Crystal record: CrFe (P4/mmm)

This crystal was derived from Cr (Im-3m) by making a 3 + 3 superlattice of Cr and Fe (001) planes.

How was it computed?
PBEsol: plane-wave DFT (VASP), gave the structure
SevenNet-0: machine-learned potential, relaxed for itself

Computing times, on virtual CPUs of a shared server
Method | k-points | Work | Runs | Total CPU time
PBEsol (VASP) | 14×14×5 to 19×19×19 | 5 cells of 1 to 6 atoms, relaxed, with plasma energy | 53 | 11 h
SevenNet-0 | n/a | 5 cells of 1 to 6 atoms, relaxed, some with elastic constants | 87 | 2 min
This crystal was computed as one of a series. A total includes any relaxation, mostly from another method's geometry, and further runs for band edges, spin states, other properties or references, whose cells and meshes can differ.

The plasma energy is the unscreened one, from the bands' slopes on the Fermi surface, which was sampled on a fine grid of its own, and not on the k-mesh. It is not the plasmon's energy, which is shifted by transitions between bands. Among metals that have been measured, Drude fits to optical data mostly come within 10% of such values for simple and noble metals. They are up to about 40% lower for transition metals and their compounds, and lower still for strongly correlated ones. The mean over directions is a root mean square. Bulk CrFe (3 + 3 superlattice) was computed with parallel spins. At its relaxed geometry under PBEsol, the lower of two antiparallel starts ends within 15 meV per magnetic atom, so the true order is left open.

What does the calculation predict?
Property | PBEsol | SevenNet-0
Formation energy (eV/atom) | 0.034 | −0.014
Spin moment per atom (μB) | 0.90 | n/a
Volume per atom (Å³) | 10.95 | 11.71
Drude plasma energy (mean over directions), in eV | 4.19 | n/a

It has no band gap in PBEsol, and the states at the Fermi level are mainly Cr d and Fe d.

What is known of its stability?
At 0 K, SevenNet-0 finds no imaginary vibration in a supercell of 24 atoms. In PBEsol it is unstable against its elements.

Where are the atoms?
data_CrFe
_symmetry_space_group_name_H-M 'P4/mmm'
_symmetry_Int_Tables_number 123
_cell_length_a 2.813
_cell_length_b 2.813
_cell_length_c 8.301
_cell_angle_alpha 90
_cell_angle_beta 90
_cell_angle_gamma 90
loop_
_atom_site_label
_atom_site_fract_x
_atom_site_fract_y
_atom_site_fract_z
Fe1 0 0 0.168
Cr1 0 0 0.5
Fe2 0.5 0.5 0
Cr2 0.5 0.5 0.3334